Crystal record: RbNa5 (P-3m1)

RbNa5 was built from Rb (Im-3m) by replacing 83.3% of the Rb by Na in an ordered pattern.

Method
We optimised the atoms and lattice with plane-wave PBEsol in Quantum ESPRESSO, keeping the symmetry. For comparison we relaxed it with the machine-learned potential MACE-MPA-0.

Computing times, on virtual CPUs of a shared Intel Xeon server
Method | k-points | One run
PBEsol (Quantum ESPRESSO) | 7×7×5 | 2.3 min on 2 CPUs
TPSS (VASP) | 7×7×5 | not given
MACE-MPA-0 | n/a | under 1 s on 1 CPU
One run is the wall time to compute the 6-atom cell from scratch, at fixed geometry with those k-points, plus any analysis of its bands, orbitals and charges, which differs between methods.

PBEsol: This metal's shear constants change too much with the k-mesh or smearing to give. The density of states is a broadened average over interpolated bands, and can be 20% or more from the value at the Fermi level itself. The k-mesh alone changes the proportions of a cell here by 2.6%, so axial ratios and single lattice constants are uncertain by about that much.

Structure
The crystal is trigonal (P-3m1). Its primitive cell in POSCAR format:
RbNa5
1.0
-4.2903 0 -4.2903
0 -4.2903 4.2903
-4.7937 4.7937 4.7937
Na Rb
5 1
Direct
0 0 0.0685
0 0 0.4951
0.3333 0.6667 0.1716
0.3333 0.6667 0.5981
0.6667 0.3333 0.3333
0.6667 0.3333 0.8333

Properties
Property | Method and value
Formation energy (eV/atom) | PBEsol gives 0.035, MACE-MPA-0 gives 0.031
Volume per atom (Å³) | PBEsol gives 44.12, MACE-MPA-0 gives 45.19
Bulk modulus (GPa) | PBEsol gives 5
Density of states within 0.4 eV of E_F (states/eV per atom) | PBEsol gives 0.54

It has no band gap in PBEsol.

Stability
At 0 K, MACE-MPA-0 finds almost no stiffness against one strain. In PBEsol it is unstable against its elements.